Relaxed structures: ScGa2

Superlattices of ScGa2 and HfGa2 were built with (10-10) interfaces. Each has n planes of Sc and then n of Hf, and n was varied. Each stands free: its atoms and lattice relaxed, so the two kinds of layer share one in-plane lattice. The two pure crystals are given unstrained, in the same structure.

ScGa2 (P6/mmm), unstable to distortion according to a learned potential, relaxed in r2SCAN (VASP):
{"group": "P6/mmm", "cell": {"a": 4.252, "c": 3.366}, "sites": [["Ga", "2d", "1/3", "2/3", 0.5], ["Sc", "1a", 0, 0, 0]]}

ScGa2 (P6/mmm), unstable to distortion according to a learned potential, relaxed in PBEsol (VASP):
{"group": "P6/mmm", "cell": {"a": 4.282, "c": 3.222}, "sites": [["Ga", "2d", "1/3", "2/3", 0.5], ["Sc", "1a", 0, 0, 0]]}

HfScGa4 (Pmmm), 1 + 1 superlattice, unstable to distortion according to a learned potential, relaxed in PBEsol (VASP):
{"group": "Pmmm", "cell": {"a": 3.213, "b": 4.254, "c": 7.384}, "sites": [["Ga", "2s", 0.5, 0, 0.3336], ["Ga", "2t", 0.5, 0.5, 0.1672], ["Hf", "1a", 0, 0, 0], ["Sc", "1g", 0, 0.5, 0.5]]}

HfScGa4 (Pmma), 2 + 2 superlattice, unstable to distortion according to a learned potential, relaxed in PBEsol (VASP):
{"group": "Pmma", "cell": {"a": 4.279, "b": 3.188, "c": 14.799}, "sites": [["Ga", "2f", 0.25, 0.5, 0.2918], ["Ga", "2f", 0.25, 0.5, 0.4586], ["Ga", "2f", 0.25, 0.5, 0.7911], ["Ga", "2f", 0.25, 0.5, 0.958], ["Hf", "2e", 0.25, 0, 0.1242], ["Sc", "2e", 0.25, 0, 0.6254]]}

HfGa2 (P6/mmm), unstable to distortion according to a learned potential, relaxed in r2SCAN (VASP):
{"group": "P6/mmm", "cell": {"a": 4.07, "c": 3.583}, "sites": [["Ga", "2d", "1/3", "2/3", 0.5], ["Hf", "1a", 0, 0, 0]]}

HfGa2 (P6/mmm), unstable to distortion according to a learned potential, relaxed in PBEsol (VASP):
{"group": "P6/mmm", "cell": {"a": 4.069, "c": 3.531}, "sites": [["Ga", "2d", "1/3", "2/3", 0.5], ["Hf", "1a", 0, 0, 0]]}
